Relaxed structures: SnGe5C2

In SnGe5C2, one C atom in 8 (next to 2 Ge and 2 Sn) was replaced by N, Al or Si. All runs used one cell of 32 atoms, in which the atoms and the lattice relaxed.

SnGe5C2 (Cm), relaxed in r2SCAN:
{"group": "Cm", "cell": {"a": 12.044, "b": 3.708, "c": 6.505, "beta": 99.41}, "sites": [["C", "2a", 0.0598, 0, 0.6687], ["C", "2a", 0.3215, 0, 0.4799], ["Ge", "2a", 0.0102, 0, 0.9512], ["Ge", "2a", 0.0561, 0.5, 0.1863], ["Ge", "2a", 0.2316, 0, 0.7171], ["Ge", "2a", 0.3091, 0.5, 0.9196], ["Ge", "2a", 0.4905, 0, 0.5284], ["Sn", "2a", 0.2711, 0.5, 0.2989]]}

SnGe5C2 (started in Cm), relaxed in PBEsol (doubtful: it relaxed to a cell whose proportions differ from the given one's by over 8%):
32
Lattice="-5.9987 -5.5414 -0.0147 -4.9236 1.8478 -6.4338 7.0735 -1.846 -6.4023" pbc="T T T"
Ge 1.964 0.002 -12.507
Ge -0.925 -3.692 -11.02
C 1.078 0.002 -10.696
Ge -4.245 -3.693 -9.832
Ge 1.753 -1.846 -9.817
C -2.266 -3.693 -9.516
C 3.733 -1.846 -9.501
C -2.266 0.001 -9.516
Sn -1.863 -5.54 -8.356
Sn -7.862 -3.693 -8.372
Sn -1.863 -1.846 -8.357
Ge 0.609 -5.54 -7.616
Ge -5.39 -3.694 -7.632
Ge 0.609 -1.846 -7.617
Ge 0.889 -3.693 -6.088
Ge -5.109 -1.846 -6.104
Ge 0.889 0.001 -6.089
Ge -2.717 -5.541 -5.92
Ge -8.716 -3.694 -5.936
Ge 3.281 -3.693 -5.905
Ge -2.717 -1.846 -5.921
Ge -1.999 -3.693 -4.602
Ge 3.999 -1.846 -4.586
Ge -1.999 0.001 -4.602
C 0.003 -3.693 -4.277
C -5.995 -1.846 -4.293
C 0.003 0.001 -4.278
Ge -5.32 -3.694 -3.414
Ge 0.679 -1.846 -3.399
C -3.341 -3.694 -3.098
Sn -2.938 -1.847 -1.939
Ge -0.466 -1.847 -1.198

N substituting for C (next to 2 Ge and 2 Sn) in SnGe5C2 (Cm), 1 in 8, relaxed in r2SCAN:
32
Lattice="-5.9942 -5.6218 0.0037 -4.9001 1.8745 -6.3872 7.0894 -1.8746 -6.3945" pbc="T T T"
Ge 1.993 -0.013 -12.478
Ge -0.886 -3.758 -10.966
C 1.117 -0.002 -10.662
Ge -4.21 -3.752 -9.785
Ge 1.779 -1.864 -9.783
C -2.226 -3.75 -9.453
C 3.767 -1.862 -9.462
C -2.229 -0.012 -9.456
Sn -1.839 -5.611 -8.303
Sn -7.833 -3.775 -8.309
Sn -1.837 -1.886 -8.3
Ge 0.63 -5.621 -7.561
Ge -5.355 -3.731 -7.591
Ge 0.635 -1.872 -7.582
Ge 0.906 -3.741 -6.076
Ge -5.075 -1.876 -6.075
Ge 0.904 0.009 -6.093
Ge -2.702 -5.625 -5.855
Ge 3.299 -3.761 -5.865
Ge -8.699 -3.742 -5.87
Ge -2.688 -1.865 -5.849
Ge -1.98 -3.75 -4.583
Ge 4.008 -1.882 -4.585
Ge -1.977 0.017 -4.578
C 0.025 -3.749 -4.252
C -5.955 -1.883 -4.26
C 0.04 0.015 -4.267
Ge -5.342 -3.746 -3.371
Ge 0.688 -1.88 -3.394
N -3.344 -3.748 -3.06
Sn -2.944 -1.846 -1.92
Ge -0.465 -1.892 -1.201

N substituting for C (next to 2 Ge and 2 Sn) in SnGe5C2 (Cm), 1 in 8, relaxed in PBEsol (doubtful: it relaxed to a cell whose proportions differ from the given one's by over 8%):
32
Lattice="-5.9684 -5.6028 0.0033 -4.8794 1.8682 -6.3858 7.0605 -1.8705 -6.3944" pbc="T T T"
Ge 1.975 -0.017 -12.464
Ge -0.873 -3.748 -10.959
C 1.115 -0.004 -10.647
Ge -4.193 -3.742 -9.793
Ge 1.771 -1.861 -9.79
C -2.216 -3.739 -9.461
C 3.752 -1.858 -9.47
C -2.22 -0.013 -9.463
Sn -1.837 -5.595 -8.316
Sn -7.802 -3.764 -8.319
Sn -1.837 -1.881 -8.312
Ge 0.632 -5.604 -7.558
Ge -5.322 -3.718 -7.59
Ge 0.637 -1.867 -7.582
Ge 0.89 -3.727 -6.062
Ge -5.06 -1.869 -6.06
Ge 0.89 0.008 -6.08
Ge -2.684 -5.608 -5.863
Ge 3.29 -3.751 -5.871
Ge -8.657 -3.729 -5.877
Ge -2.668 -1.858 -5.854
Ge -1.966 -3.739 -4.576
Ge 3.999 -1.877 -4.58
Ge -1.96 0.019 -4.571
C 0.043 0.014 -4.253
C 0.026 -3.738 -4.236
C -5.928 -1.877 -4.246
Ge -5.323 -3.734 -3.374
Ge 0.684 -1.873 -3.402
N -3.331 -3.736 -3.065
Sn -2.938 -1.84 -1.93
Ge -0.457 -1.887 -1.201

Al substituting for C (next to 2 Ge and 2 Sn) in SnGe5C2 (Cm), 1 in 8, relaxed in r2SCAN:
32
Lattice="-6.1488 -5.6213 -0.0246 -5.0546 1.8718 -6.5285 7.238 -1.8706 -6.4787" pbc="T T T"
Ge 2.039 0.025 -12.67
Ge -1.019 -3.701 -11.188
C 1.102 0.018 -10.856
Ge -4.337 -3.736 -9.983
Ge 1.767 -1.852 -9.929
C -2.345 -3.739 -9.647
C 3.78 -1.789 -9.599
C -2.323 -0.083 -9.626
Sn -1.932 -1.911 -8.454
Sn -1.979 -5.579 -8.447
Sn -8.043 -4.007 -8.326
Ge 0.528 -5.623 -7.723
Ge -5.542 -3.79 -7.735
Ge 0.583 -1.848 -7.725
Ge 1.056 -3.736 -6.27
Ge -5.294 -1.896 -6.198
Ge 0.914 -0.01 -6.129
Ge -2.809 -5.631 -5.98
Ge 3.414 -3.664 -5.953
Ge -2.863 -1.909 -6.02
Ge -8.956 -3.77 -5.947
Ge -1.775 -3.749 -4.873
Ge -2.149 -0.056 -4.652
Ge 4.108 -1.85 -4.578
C 0.169 -3.751 -4.472
C -6.266 -1.833 -4.404
C -0.135 -0.054 -4.385
Ge -5.722 -3.763 -3.541
Ge 0.722 -1.903 -3.454
Al -3.393 -3.759 -3.15
Sn -2.924 -1.625 -1.844
Ge -0.432 -1.849 -1.203

Al substituting for C (next to 2 Ge and 2 Sn) in SnGe5C2 (Cm), 1 in 8, relaxed in PBEsol (doubtful: it relaxed to a cell whose proportions differ from the given one's by over 8%):
32
Lattice="-6.1311 -5.5898 -0.0259 -5.0404 1.8602 -6.5372 7.2125 -1.8563 -6.4826" pbc="T T T"
Ge 2.021 0.028 -12.662
Ge -1.017 -3.669 -11.19
C 1.098 0.022 -10.848
Ge -4.327 -3.71 -10.003
Ge 1.754 -1.842 -9.943
C -2.343 -3.715 -9.666
C 3.76 -1.778 -9.618
C -2.32 -0.081 -9.649
Sn -1.994 -5.546 -8.468
Sn -1.941 -1.898 -8.471
Sn -8.034 -3.99 -8.34
Ge 0.517 -5.593 -7.729
Ge -5.525 -3.769 -7.747
Ge 0.577 -1.826 -7.734
Ge 1.053 -3.711 -6.268
Ge -5.299 -1.888 -6.186
Ge 0.899 -0.006 -6.111
Ge -2.802 -5.601 -5.994
Ge -8.927 -3.75 -5.957
Ge 3.413 -3.632 -5.974
Ge -2.867 -1.902 -6.039
Ge -1.751 -3.726 -4.886
Ge 4.106 -1.835 -4.568
Ge -2.141 -0.065 -4.65
C 0.182 -3.728 -4.468
C -6.25 -1.812 -4.39
C -0.139 -0.068 -4.37
Ge -5.716 -3.743 -3.549
Ge 0.721 -1.89 -3.47
Al -3.381 -3.741 -3.174
Sn -2.909 -1.613 -1.86
Ge -0.413 -1.839 -1.207

Si substituting for C (next to 2 Ge and 2 Sn) in SnGe5C2 (Cm), 1 in 8, relaxed in r2SCAN:
32
Lattice="-6.1124 -5.6371 -0.0152 -5.0171 1.8796 -6.4892 7.2074 -1.8782 -6.4572" pbc="T T T"
Ge 2.035 0.013 -12.624
Ge -0.985 -3.731 -11.136
C 1.108 0.01 -10.806
Ge -4.309 -3.75 -9.927
Ge 1.778 -1.862 -9.88
C -2.318 -3.752 -9.594
C 3.785 -1.815 -9.559
C -2.302 -0.063 -9.577
Sn -1.943 -5.603 -8.414
Sn -1.905 -1.907 -8.421
Sn -7.972 -3.991 -8.283
Ge 0.551 -5.638 -7.669
Ge -5.475 -3.791 -7.685
Ge 0.597 -1.86 -7.679
Ge 1.02 -3.745 -6.222
Ge -5.243 -1.898 -6.174
Ge 0.925 -0.005 -6.127
Ge -2.77 -5.666 -5.958
Ge -2.817 -1.882 -5.993
Ge -8.896 -3.769 -5.907
Ge 3.384 -3.705 -5.906
Ge -1.836 -3.756 -4.863
Ge 4.083 -1.864 -4.589
Ge -2.111 -0.033 -4.642
C 0.12 -3.755 -4.422
C -6.191 -1.864 -4.369
C -0.088 -0.025 -4.359
Ge -5.664 -3.767 -3.492
Ge 0.711 -1.898 -3.433
Si -3.364 -3.766 -3.104
Sn -2.915 -1.651 -1.822
Ge -0.427 -1.864 -1.189

Si substituting for C (next to 2 Ge and 2 Sn) in SnGe5C2 (Cm), 1 in 8, relaxed in PBEsol (doubtful: it relaxed to a cell whose proportions differ from the given one's by over 8%):
32
Lattice="-6.0922 -5.6191 -0.014 -4.9989 1.8731 -6.4851 7.1833 -1.8706 -6.4546" pbc="T T T"
Ge 2.019 0.013 -12.6
Ge -0.974 -3.713 -11.121
C 1.109 0.012 -10.784
Ge -4.295 -3.735 -9.933
Ge 1.768 -1.858 -9.884
C -2.31 -3.739 -9.597
C 3.77 -1.808 -9.563
C -2.294 -0.063 -9.58
Sn -1.951 -5.583 -8.42
Sn -1.907 -1.901 -8.426
Sn -7.95 -3.984 -8.284
Ge 0.547 -5.621 -7.662
Ge -5.447 -3.779 -7.682
Ge 0.598 -1.848 -7.677
Ge 1.016 -3.73 -6.211
Ge -5.24 -1.895 -6.153
Ge 0.912 -0.004 -6.105
Ge -2.761 -5.652 -5.958
Ge -2.814 -1.875 -5.996
Ge -8.864 -3.756 -5.904
Ge 3.382 -3.687 -5.911
Ge -1.81 -3.742 -4.868
Ge 4.082 -1.855 -4.574
Ge -2.098 -0.037 -4.632
C 0.132 -3.742 -4.409
C -6.169 -1.851 -4.347
C -0.089 -0.034 -4.34
Ge -5.655 -3.757 -3.495
Ge 0.709 -1.891 -3.445
Si -3.352 -3.755 -3.118
Sn -2.903 -1.642 -1.831
Ge -0.41 -1.861 -1.191
